Computed properties of Fe6GeSi (P4/mmm)

Fe6GeSi was derived from Ru6GeSi (P4/mmm; itself made from Fe3Ge by substitution) by replacing Ru by Fe.

Structure relaxed by PBE in the program Quantum ESPRESSO. Also run on that structure: all-electron LDA (FLEUR). Relaxed separately: the machine-learned potential PET-OMat-S.

Computing times, on virtual CPUs of a shared server
Method | k-points | One run
PBE (Quantum ESPRESSO) | 9×9×5 | 2.2 min on 8 CPUs
LDA (FLEUR) | 9×9×5 | not given
PET-OMat-S | n/a | under 1 s on 1 CPU
One run is the wall time to compute the 8-atom cell from scratch, at fixed geometry with those k-points, plus any analysis of its bands, orbitals and charges, which differs between methods.

The density of states is a broadened average over interpolated bands, and can be 20% or more from the value at the Fermi level itself. The spins were started parallel, and another order may lie lower.

The crystal is tetragonal (P4/mmm). Its primitive cell in extended XYZ format, in Å:
8
Lattice="3.6078 0 0 0 3.6078 0 0 0 7.1951" pbc="T T T"
Si 0 0 3.598
Ge 0 0 0
Fe 1.804 1.804 0
Fe 1.804 0 1.836
Fe 0 1.804 1.836
Fe 1.804 1.804 3.598
Fe 1.804 0 5.359
Fe 0 1.804 5.359

At 0 K, PET-OMat-S finds no imaginary vibration in a supercell of 32 atoms.

Property | Method and value
Formation energy (eV/atom) | PBE gives −0.167, PET-OMat-S gives −0.179
Spin moment per atom (μB) | PBE gives 1.60, LDA gives 1.49
Volume per atom (Å³) | PBE gives 11.71, PET-OMat-S gives 11.70
Bulk modulus (GPa) | PET-OMat-S gives 164
Density of states at E_F (states/eV per atom) | PBE gives 0.74, LDA gives 1.06

It has no band gap in PBE, and the states at the Fermi level are mainly Fe d.